Relaxed structures from a DFT study of F on O's site in LiTaO3 (R3c)

They can include metastable forms and reference structures, such as a clean host or a free molecule. Learned potentials proposed many of the starting structures, and made any amorphous part.

A periodic cell (FLi16O47Ta16, charge +1), relaxed in r2SCAN:
80
Lattice="5.1374 -8.8982 0 -5.1374 -8.8982 0 -5.1374 -2.9661 -9.201" pbc="T T T"
Li -7.68 -16.307 -9.172
Li -2.627 -16.327 -9.159
Li -5.134 -11.864 -9.153
Ta -5.137 -14.821 -8.488
Ta -7.709 -10.383 -8.48
Ta -2.571 -10.381 -8.475
Ta -5.163 -5.998 -8.523
O -4.222 -19.482 -7.489
O -4.118 -16.141 -7.529
O -6.77 -15.059 -7.513
O -1.632 -15.027 -7.494
O -4.498 -13.291 -7.52
O -6.706 -11.701 -7.517
O -1.545 -11.697 -7.506
O -4.214 -10.586 -7.514
O -1.911 -8.859 -7.513
O -7.069 -8.849 -7.519
O -4.136 -7.261 -7.518
O -4.429 -4.445 -7.519
Li -5.116 -17.754 -6.932
Li -7.607 -13.391 -6.861
Li -2.596 -13.344 -6.867
Li -5.146 -8.911 -6.85
Ta 0.078 -12.034 -6.316
Ta -2.576 -16.32 -6.179
Ta -5.138 -11.853 -6.18
Ta -2.572 -7.431 -6.178
O -3.612 -17.656 -5.234
O -3.219 -14.785 -5.215
O -6.155 -13.18 -5.231
O -0.999 -13.171 -5.227
O -3.496 -12.071 -5.211
F -0.704 -10.379 -5.223
O -5.786 -10.325 -5.221
O -3.578 -8.744 -5.219
O -0.919 -7.667 -5.205
O -6.072 -7.622 -5.209
O -3.195 -5.886 -5.223
O -3.512 -3.159 -5.198
Li -5.155 -14.787 -4.616
Li 2.562 -10.386 -4.574
Li 0.005 -14.842 -4.543
Li -2.646 -10.387 -4.51
Ta -2.575 -13.347 -3.877
Ta -5.149 -8.891 -3.878
Ta -2.563 -4.451 -3.87
Ta 0.042 -8.822 -3.827
O -1.648 -18.002 -2.91
O -1.559 -14.661 -2.924
O -4.214 -13.555 -2.901
O 0.929 -13.556 -2.918
O -1.926 -11.808 -2.931
O -4.123 -10.208 -2.925
O 0.998 -10.222 -2.935
O -1.621 -9.115 -2.932
O -4.495 -7.361 -2.922
O 0.696 -7.363 -2.875
O -1.544 -5.78 -2.925
O -1.913 -2.92 -2.916
Li -0.002 -11.867 -2.282
Li -5.125 -11.836 -2.326
Li -2.58 -7.419 -2.277
Li -2.507 -16.307 -2.225
Ta 0.002 -14.821 -1.581
Ta -2.566 -10.387 -1.578
Ta 2.565 -10.389 -1.58
Ta -0.002 -5.92 -1.562
O -1.02 -16.144 -0.632
O -0.64 -13.287 -0.629
O -3.58 -11.71 -0.628
O 1.566 -11.706 -0.621
O -0.926 -10.58 -0.609
O 1.933 -8.851 -0.615
O -3.211 -8.846 -0.626
O -1.002 -7.248 -0.615
O -3.501 -6.141 -0.605
O 1.633 -6.123 -0.591
O -0.685 -4.402 -0.602
O -0.926 -1.686 -0.6
Li -5.153 -8.877 -0.099

A periodic cell (FLi16O47Ta16, charge +1), relaxed in r2SCAN:
80
Lattice="5.1374 -8.8982 0 -5.1374 -8.8982 0 -5.1374 -2.9661 -9.201" pbc="T T T"
Li -2.629 -16.319 -9.156
Li -5.142 -11.864 -9.168
Li -2.565 -7.406 -9.162
Ta -5.146 -14.803 -8.488
Ta -7.705 -10.391 -8.482
Ta -2.597 -10.396 -8.476
Ta -5.171 -5.997 -8.514
O -4.228 -19.492 -7.493
O -4.121 -16.133 -7.534
O -6.773 -15.056 -7.503
O -1.637 -15.033 -7.488
O -4.5 -13.286 -7.515
O -6.715 -11.712 -7.511
O -1.566 -11.695 -7.489
O -4.232 -10.582 -7.506
O -7.078 -8.857 -7.51
O -1.925 -8.863 -7.51
O -4.136 -7.259 -7.518
O -4.445 -4.445 -7.505
Li -5.148 -17.775 -7.342
Li -7.629 -13.396 -6.856
Li -2.592 -13.351 -6.857
Li -5.155 -8.897 -6.848
Ta 0.066 -12.02 -6.308
Ta -2.595 -16.334 -6.171
Ta -5.152 -11.853 -6.171
Ta -2.569 -7.434 -6.168
O -3.601 -17.658 -5.206
O -3.227 -14.789 -5.211
O -6.166 -13.181 -5.222
O -1.011 -13.172 -5.225
O -3.51 -12.073 -5.201
F -0.723 -10.394 -5.193
O -5.795 -10.329 -5.211
O -3.586 -8.743 -5.214
O -6.081 -7.624 -5.207
O -0.941 -7.637 -5.169
O -3.209 -5.883 -5.219
O -3.525 -3.158 -5.194
Li -5.166 -14.785 -4.614
Li -0.003 -14.845 -4.571
Li 2.545 -10.386 -4.576
Li -2.643 -10.392 -4.52
Ta -2.582 -13.352 -3.879
Ta -5.158 -8.888 -3.878
Ta -2.578 -4.457 -3.872
Ta 0.034 -8.816 -3.843
O -1.649 -17.998 -2.895
O -1.572 -14.668 -2.914
O -4.224 -13.557 -2.899
O 0.916 -13.551 -2.908
O -1.932 -11.818 -2.924
O -4.133 -10.211 -2.922
O 0.993 -10.217 -2.932
O -1.625 -9.119 -2.927
O -4.498 -7.364 -2.912
O 0.684 -7.366 -2.869
O -1.561 -5.777 -2.915
O -1.925 -2.923 -2.911
Li -5.135 -11.841 -2.334
Li -0.004 -11.847 -2.29
Li -2.575 -7.431 -2.291
Li 2.609 -7.414 -2.223
Ta -0.011 -14.82 -1.585
Ta -2.575 -10.39 -1.586
Ta 2.558 -10.393 -1.586
Ta -0.008 -5.917 -1.565
O -1.021 -16.138 -0.606
O -0.65 -13.308 -0.595
O -3.588 -11.707 -0.622
O 1.552 -11.705 -0.626
O -0.933 -10.583 -0.61
O 1.925 -8.85 -0.611
O -3.216 -8.848 -0.627
O -1.014 -7.251 -0.616
O -3.525 -6.139 -0.578
O 1.621 -6.124 -0.587
O -0.691 -4.405 -0.598
O -0.937 -1.688 -0.593
Li -5.156 -8.884 -0.142

A periodic cell (FLi38O113Ta38, charge +1), relaxed in r2SCAN:
190
Lattice="7.706 10.3812 4.6005 12.8434 -1.483 -4.6005 -5.1374 11.8642 -4.6005" pbc="T T T"
O 8.408 8.899 -7.534
O 6.162 10.537 -7.515
O 8.615 11.656 -7.5
Li 5.118 8.894 -6.862
Li 10.348 8.866 -6.86
Li 7.727 13.377 -6.927
Ta 7.785 10.212 -6.314
Ta 10.278 5.929 -6.171
Ta 2.571 10.373 -6.177
Ta 10.27 14.826 -6.178
O 12.202 3.016 -5.217
O 9.278 4.608 -5.212
O 6.795 5.722 -5.214
O 11.923 5.727 -5.213
O 4.509 7.469 -5.221
O 9.631 7.47 -5.228
O 1.567 9.056 -5.214
O 6.718 9.067 -5.227
O 11.839 9.06 -5.219
O -0.92 10.175 -5.21
O 4.223 10.173 -5.222
O 9.344 10.187 -5.219
O 1.923 11.908 -5.217
F 7.001 11.868 -5.228
O 12.198 11.914 -5.211
O 4.137 13.495 -5.218
O 9.231 13.48 -5.24
O 6.793 14.579 -5.212
O 11.909 14.608 -5.214
O 9.623 16.347 -5.207
O 11.838 17.949 -5.216
Li 10.28 2.963 -4.562
Li 2.58 7.418 -4.554
Li 12.852 7.417 -4.561
Li -0.003 11.864 -4.56
Li 10.267 11.859 -4.568
Li 7.696 16.335 -4.574
Li 12.815 16.294 -4.564
Li 7.713 7.403 -4.541
Li 5.079 11.853 -4.515
Ta 10.276 -0.002 -3.876
Ta 7.71 4.445 -3.87
Ta 12.843 4.454 -3.875
Ta 0.012 8.914 -3.858
Ta 5.138 8.897 -3.871
Ta 10.279 8.891 -3.867
Ta -2.567 13.339 -3.874
Ta 2.558 13.33 -3.887
Ta 12.844 13.343 -3.867
Ta 15.384 17.697 -3.946
Ta 10.277 17.791 -3.872
Ta 7.759 13.435 -3.823
O 8.635 -0.212 -2.912
O 5.779 1.53 -2.915
O 10.935 1.518 -2.909
O 3.572 3.126 -2.913
O 8.719 3.118 -2.912
O 13.852 3.128 -2.924
O 6.063 4.238 -2.913
O 11.204 4.232 -2.907
O 3.218 5.982 -2.915
O 8.354 5.974 -2.911
O 13.49 5.982 -2.917
O 1.009 7.58 -2.913
O 6.149 7.578 -2.919
O 11.279 7.573 -2.916
O -1.638 8.683 -2.914
O 3.499 8.693 -2.915
O 8.63 8.687 -2.918
O 13.768 8.691 -2.917
O 0.655 10.44 -2.911
O 5.793 10.439 -2.935
O 10.917 10.43 -2.921
O 16.063 10.428 -2.915
O -1.563 12.021 -2.913
O 3.583 12.025 -2.927
O 8.704 12.021 -2.942
O 13.848 12.023 -2.91
O 0.922 13.144 -2.914
O 6.085 13.132 -2.943
O 11.194 13.145 -2.916
O 16.339 13.135 -2.919
O -1.933 14.867 -2.91
O 3.226 14.869 -2.924
O 8.404 14.891 -2.888
O 13.493 14.882 -2.922
O 1.006 16.463 -2.921
O 6.165 16.465 -2.923
O 11.288 16.476 -2.913
O 16.416 16.459 -2.926
O 3.496 17.58 -2.917
O 8.63 17.59 -2.908
O 13.778 17.594 -2.919
O 10.918 19.325 -2.916
Li 7.704 1.477 -2.265
Li 0.004 5.933 -2.26
Li 5.142 5.931 -2.26
Li 10.279 5.925 -2.256
Li 15.414 5.928 -2.261
Li 2.579 10.384 -2.254
Li 7.712 10.378 -2.272
Li 12.843 10.378 -2.26
Li -0.008 14.827 -2.258
Li 5.157 14.824 -2.267
Li 15.415 14.815 -2.251
Li 7.71 19.289 -2.26
Li 10.314 14.84 -2.225
Ta 0.001 2.968 -1.574
Ta 5.137 2.965 -1.574
Ta 10.272 2.954 -1.575
Ta 2.573 7.412 -1.569
Ta 7.71 7.413 -1.568
Ta 12.851 7.416 -1.571
Ta 17.982 7.407 -1.574
Ta 0.005 11.872 -1.562
Ta 5.15 11.862 -1.574
Ta 10.277 11.863 -1.574
Ta 15.416 11.858 -1.571
Ta 2.586 16.264 -1.606
Ta 12.853 16.311 -1.569
Ta 5.141 20.758 -1.571
Ta 7.702 16.355 -1.54
O 1.919 0.039 -0.608
O 4.129 1.643 -0.609
O 1.643 2.752 -0.608
O 6.788 2.755 -0.617
O 4.492 4.493 -0.613
O 9.647 4.483 -0.607
O 1.568 6.093 -0.615
O 6.702 6.091 -0.615
O 11.84 6.095 -0.619
O 4.219 7.204 -0.61
O 9.357 7.199 -0.611
O 14.494 7.202 -0.614
O 7.066 8.945 -0.616
O 12.202 8.947 -0.617
O 17.346 8.937 -0.608
O 1.935 8.95 -0.617
O 4.145 10.546 -0.618
O 9.273 10.543 -0.621
O 14.412 10.54 -0.612
O 19.543 10.542 -0.621
O 1.654 11.66 -0.612
O 6.793 11.66 -0.619
O 11.92 11.656 -0.617
O 17.064 11.65 -0.608
O 4.508 13.404 -0.634
O 9.635 13.401 -0.621
O 14.777 13.393 -0.615
O 1.567 14.985 -0.618
O 6.714 14.998 -0.619
O 11.845 14.993 -0.614
O 4.218 16.108 -0.619
O 9.355 16.12 -0.604
O 1.905 17.82 -0.633
O 7.049 17.862 -0.605
O 4.131 19.424 -0.628
O 1.654 20.546 -0.612
Li 2.565 4.445 0.039
Li 7.711 4.447 0.027
Li 5.143 8.895 0.04
Li 10.276 8.896 0.038
Li 15.415 8.892 0.04
Li 2.58 13.344 0.043
Li 7.712 13.349 0.044
Li 12.848 13.344 0.041
Li 5.142 17.795 0.049
Ta 5.139 5.926 0.728
Ta 10.284 5.93 0.731
Ta 2.573 10.379 0.729
Ta 7.71 10.38 0.727
Ta 12.843 10.378 0.728
Ta 5.142 14.829 0.728
Ta 10.275 14.83 0.733
O 3.49 5.713 1.695
O 5.783 7.454 1.688
O 10.926 7.459 1.688
O 3.577 9.057 1.687
O 8.717 9.059 1.681
O 13.851 9.059 1.686
O 6.064 10.168 1.687
O 11.197 10.17 1.69
O 8.352 11.913 1.684
O 6.144 13.505 1.68
O 8.629 14.625 1.686
O 5.784 16.361 1.684
Li 7.713 7.412 2.304
Li 5.144 11.859 2.337
Li 10.273 11.861 2.338
Li 7.695 10.387 4.561

A periodic cell (FLi16O47Ta16, charge +1), relaxed in HSE06:
80
Lattice="5.1374 -8.8982 0 -5.1374 -8.8982 0 -5.1374 -2.9661 -9.201" pbc="T T T"
Li -7.68 -16.309 -9.18
Li -2.627 -16.328 -9.169
Li -5.133 -11.864 -9.163
Ta -5.138 -14.821 -8.485
Ta -7.711 -10.384 -8.476
Ta -2.568 -10.383 -8.471
Ta -5.165 -6.006 -8.524
O -4.211 -19.493 -7.486
O -4.115 -16.125 -7.525
O -6.76 -15.069 -7.511
O -1.621 -15.039 -7.495
O -4.514 -13.295 -7.518
O -6.702 -11.685 -7.514
O -1.542 -11.683 -7.503
O -4.201 -10.598 -7.512
O -7.086 -8.853 -7.515
O -1.927 -8.862 -7.508
O -4.132 -7.245 -7.517
O -4.445 -4.447 -7.515
Li -5.116 -17.755 -6.944
Li -7.605 -13.393 -6.871
Li -2.597 -13.347 -6.876
Li -5.146 -8.913 -6.861
Ta 0.075 -12.031 -6.309
Ta -2.577 -16.319 -6.177
Ta -5.138 -11.854 -6.179
Ta -2.572 -7.431 -6.176
O -3.616 -17.638 -5.229
O -3.202 -14.789 -5.213
O -6.157 -13.164 -5.227
O -1.002 -13.157 -5.226
O -3.509 -12.083 -5.208
F -0.689 -10.374 -5.216
O -5.769 -10.33 -5.218
O -3.581 -8.727 -5.216
O -0.93 -7.676 -5.202
O -6.085 -7.634 -5.208
O -3.178 -5.89 -5.221
O -3.522 -3.171 -5.199
Li -5.153 -14.787 -4.626
Li 0.004 -14.844 -4.553
Li 2.56 -10.387 -4.586
Li -2.649 -10.387 -4.517
Ta -2.574 -13.347 -3.877
Ta -5.149 -8.891 -3.876
Ta -2.563 -4.451 -3.871
Ta 0.043 -8.818 -3.823
O -1.636 -18.013 -2.906
O -1.556 -14.644 -2.919
O -4.202 -13.566 -2.9
O 0.941 -13.568 -2.916
O -1.943 -11.81 -2.928
O -4.122 -10.193 -2.919
O 1.003 -10.204 -2.931
O -1.611 -9.123 -2.929
O -4.512 -7.364 -2.919
O 0.681 -7.366 -2.874
O -1.542 -5.762 -2.92
O -1.932 -2.923 -2.914
Li -0.002 -11.868 -2.295
Li -5.126 -11.839 -2.339
Li -2.581 -7.419 -2.286
Li -2.507 -16.308 -2.234
Ta 0.001 -14.821 -1.579
Ta -2.567 -10.387 -1.575
Ta 2.567 -10.388 -1.577
Ta 0.001 -5.925 -1.562
O -1.021 -16.129 -0.628
O -0.624 -13.292 -0.624
O -3.583 -11.693 -0.623
O 1.562 -11.689 -0.619
O -0.937 -10.591 -0.608
O 1.95 -8.853 -0.612
O -3.196 -8.849 -0.624
O -1.006 -7.232 -0.612
O -3.512 -6.154 -0.602
O 1.623 -6.135 -0.588
O -0.668 -4.408 -0.603
O -0.935 -1.698 -0.598
Li -5.152 -8.879 -0.116

A periodic cell (FLi16O47Ta16, net moment 1 μB), relaxed in HSE06:
80
Lattice="5.1374 -8.8982 0 -5.1374 -8.8982 0 -5.1374 -2.9661 -9.201" pbc="T T T"
Li -2.601 -16.313 -9.177
Li -5.131 -11.851 -9.171
Li -2.557 -7.439 -9.182
Ta -5.143 -14.818 -8.485
Ta -7.709 -10.389 -8.475
Ta -2.583 -10.393 -8.485
Ta -5.133 -5.963 -8.497
O -4.452 -4.448 -7.563
O -4.205 -19.477 -7.482
O -4.117 -16.123 -7.525
O -6.759 -15.057 -7.509
O -1.619 -15.046 -7.495
O -4.504 -13.297 -7.524
O -6.707 -11.691 -7.509
O -1.586 -11.674 -7.517
O -4.221 -10.597 -7.523
O -7.084 -8.857 -7.511
O -1.918 -8.859 -7.52
O -4.121 -7.273 -7.512
Li -5.125 -17.758 -6.94
Li -2.575 -13.342 -6.888
Li -5.141 -8.914 -6.884
Li -2.529 -4.478 -6.846
Ta 0.046 -12.003 -6.3
Ta -2.571 -16.313 -6.183
Ta -5.134 -11.864 -6.179
Ta -2.58 -7.441 -6.187
O -3.611 -17.637 -5.234
O -3.205 -14.792 -5.212
O -6.113 -13.182 -5.221
O -1.009 -13.172 -5.218
O -3.498 -12.072 -5.211
O -5.767 -10.337 -5.214
F -0.709 -10.34 -5.178
O -3.577 -8.738 -5.21
O -0.924 -7.678 -5.207
O -6.082 -7.634 -5.207
O -3.174 -5.912 -5.217
O -3.442 -3.205 -5.186
Li 0.012 -14.829 -4.565
Li 2.544 -10.405 -4.598
Li -0.027 -5.902 -4.591
Li -2.632 -10.384 -4.521
Ta -2.567 -13.349 -3.882
Ta -5.153 -8.891 -3.881
Ta -2.579 -4.417 -3.906
Ta 0.043 -8.806 -3.822
O -1.636 -18.002 -2.91
O -1.556 -14.642 -2.914
O -4.194 -13.555 -2.904
O 0.942 -13.576 -2.913
O -1.936 -11.805 -2.93
O -4.124 -10.192 -2.915
O 1 -10.211 -2.948
O -1.61 -9.111 -2.916
O -4.509 -7.371 -2.918
O 0.69 -7.362 -2.882
O -1.523 -5.769 -2.933
O -1.911 -2.919 -2.902
Li 0.007 -11.87 -2.306
Li -5.131 -11.848 -2.309
Li -2.561 -7.396 -2.296
Li 2.608 -7.397 -2.214
Ta 0.005 -14.825 -1.582
Ta -2.566 -10.383 -1.579
Ta 2.57 -10.393 -1.589
Ta -0.027 -5.901 -1.568
O -1.013 -16.133 -0.632
O -0.624 -13.296 -0.62
O -3.572 -11.703 -0.636
O 1.553 -11.687 -0.626
O -0.94 -10.586 -0.606
O -3.203 -8.853 -0.617
O 1.944 -8.857 -0.626
O -1.011 -7.235 -0.613
O -3.509 -6.149 -0.6
O 1.618 -6.134 -0.615
O -0.667 -4.4 -0.61
O -0.941 -1.705 -0.615
Li -5.165 -8.903 -0.071

A periodic cell (FLi16O47Ta16, charge +1), relaxed in DD-RSH-CAM:
80
Lattice="5.1374 -8.8982 0 -5.1374 -8.8982 0 -5.1374 -2.9661 -9.201" pbc="T T T"
Li -7.68 -16.31 -9.188
Li -2.628 -16.329 -9.178
Li -5.134 -11.865 -9.171
Ta -5.137 -14.822 -8.487
Ta -7.711 -10.384 -8.477
Ta -2.567 -10.383 -8.472
Ta -5.163 -6.004 -8.523
O -4.199 -19.507 -7.483
O -4.109 -16.11 -7.523
O -6.748 -15.082 -7.508
O -1.609 -15.054 -7.493
O -4.532 -13.299 -7.515
O -6.696 -11.669 -7.512
O -1.536 -11.667 -7.5
O -4.188 -10.613 -7.509
O -7.104 -8.856 -7.512
O -1.944 -8.865 -7.505
O -4.124 -7.229 -7.515
O -4.467 -4.447 -7.507
Li -5.115 -17.754 -6.954
Li -7.604 -13.394 -6.879
Li -2.599 -13.348 -6.884
Li -5.146 -8.914 -6.869
Ta 0.073 -12.028 -6.309
Ta -2.577 -16.319 -6.179
Ta -5.139 -11.853 -6.18
Ta -2.572 -7.431 -6.177
O -3.622 -17.62 -5.226
O -3.185 -14.792 -5.21
O -6.163 -13.148 -5.225
O -1.01 -13.139 -5.225
O -3.521 -12.097 -5.204
F -0.666 -10.377 -5.21
O -5.751 -10.333 -5.215
O -3.588 -8.709 -5.213
O -0.942 -7.69 -5.199
O -6.097 -7.65 -5.205
O -3.16 -5.894 -5.218
O -3.534 -3.185 -5.196
Li -5.153 -14.784 -4.635
Li 0.003 -14.845 -4.559
Li 2.559 -10.388 -4.594
Li -2.65 -10.387 -4.524
Ta -2.573 -13.347 -3.877
Ta -5.149 -8.892 -3.878
Ta -2.563 -4.451 -3.873
Ta 0.041 -8.818 -3.823
O -1.624 -18.027 -2.902
O -1.549 -14.628 -2.917
O -4.19 -13.579 -2.896
O 0.953 -13.582 -2.913
O -1.96 -11.812 -2.925
O -4.115 -10.178 -2.918
O 1.01 -10.186 -2.928
O -1.6 -9.136 -2.926
O -4.531 -7.368 -2.916
O 0.661 -7.369 -2.87
O -1.535 -5.744 -2.917
O -1.949 -2.926 -2.911
Li -0.002 -11.868 -2.303
Li -5.126 -11.839 -2.348
Li -2.583 -7.418 -2.293
Li -2.507 -16.309 -2.242
Ta 0.001 -14.821 -1.58
Ta -2.567 -10.387 -1.576
Ta 2.568 -10.388 -1.577
Ta 0.001 -5.923 -1.562
O -1.028 -16.114 -0.627
O -0.607 -13.296 -0.621
O -3.589 -11.676 -0.619
O 1.555 -11.672 -0.616
O -0.949 -10.606 -0.605
O -3.18 -8.852 -0.621
O 1.967 -8.856 -0.61
O -1.013 -7.214 -0.609
O -3.524 -6.167 -0.599
O 1.612 -6.149 -0.586
O -0.647 -4.409 -0.596
O -0.946 -1.712 -0.595
Li -5.153 -8.879 -0.128

A periodic cell (FLi16O47Ta16, net moment 1 μB), relaxed in DD-RSH-CAM:
80
Lattice="5.1374 -8.8982 0 -5.1374 -8.8982 0 -5.1374 -2.9661 -9.201" pbc="T T T"
Li -2.601 -16.314 -9.185
Li -5.133 -11.85 -9.178
Li -2.557 -7.442 -9.19
Ta -5.143 -14.821 -8.486
Ta -7.713 -10.388 -8.475
Ta -2.581 -10.394 -8.486
Ta -5.13 -5.965 -8.498
O -4.466 -4.455 -7.568
O -4.197 -19.493 -7.484
O -4.111 -16.109 -7.523
O -6.75 -15.071 -7.505
O -1.606 -15.062 -7.492
O -4.521 -13.299 -7.522
O -6.699 -11.674 -7.508
O -1.589 -11.669 -7.533
O -4.21 -10.61 -7.522
O -7.1 -8.86 -7.509
O -1.937 -8.863 -7.518
O -4.117 -7.256 -7.511
Li -5.125 -17.758 -6.951
Li -2.576 -13.345 -6.894
Li -5.141 -8.915 -6.893
Li -2.528 -4.477 -6.853
Ta 0.035 -11.986 -6.29
Ta -2.574 -16.315 -6.184
Ta -5.134 -11.863 -6.178
Ta -2.574 -7.443 -6.186
O -3.617 -17.621 -5.23
O -3.187 -14.795 -5.208
O -6.116 -13.169 -5.219
O -1.018 -13.157 -5.211
O -3.509 -12.084 -5.21
O -5.75 -10.339 -5.212
F -0.693 -10.332 -5.161
O -3.584 -8.72 -5.209
O -0.934 -7.69 -5.203
O -6.093 -7.648 -5.205
O -3.158 -5.915 -5.215
O -3.437 -3.226 -5.175
Li 0.011 -14.828 -4.571
Li 2.544 -10.407 -4.605
Li -0.027 -5.897 -4.597
Li -2.636 -10.383 -4.527
Ta -2.566 -13.345 -3.882
Ta -5.152 -8.894 -3.88
Ta -2.579 -4.41 -3.906
Ta 0.042 -8.81 -3.824
O -1.624 -18.018 -2.905
O -1.549 -14.626 -2.911
O -4.183 -13.568 -2.902
O 0.955 -13.59 -2.907
O -1.952 -11.805 -2.927
O -4.117 -10.177 -2.913
O 1.01 -10.194 -2.942
O -1.599 -9.121 -2.909
O -4.527 -7.372 -2.917
O 0.67 -7.365 -2.88
O -1.516 -5.754 -2.932
O -1.926 -2.922 -2.894
Li 0.008 -11.87 -2.313
Li -5.13 -11.848 -2.317
Li -2.563 -7.394 -2.304
Li 2.607 -7.395 -2.224
Ta 0.006 -14.824 -1.58
Ta -2.568 -10.384 -1.58
Ta 2.573 -10.395 -1.589
Ta -0.028 -5.898 -1.572
O -1.023 -16.119 -0.633
O -0.608 -13.299 -0.617
O -3.58 -11.689 -0.633
O 1.548 -11.67 -0.621
O -0.95 -10.602 -0.602
O -3.185 -8.857 -0.614
O 1.955 -8.856 -0.631
O -1.019 -7.217 -0.61
O -3.52 -6.163 -0.597
O 1.607 -6.148 -0.613
O -0.648 -4.402 -0.607
O -0.95 -1.718 -0.61
Li -5.165 -8.903 -0.085
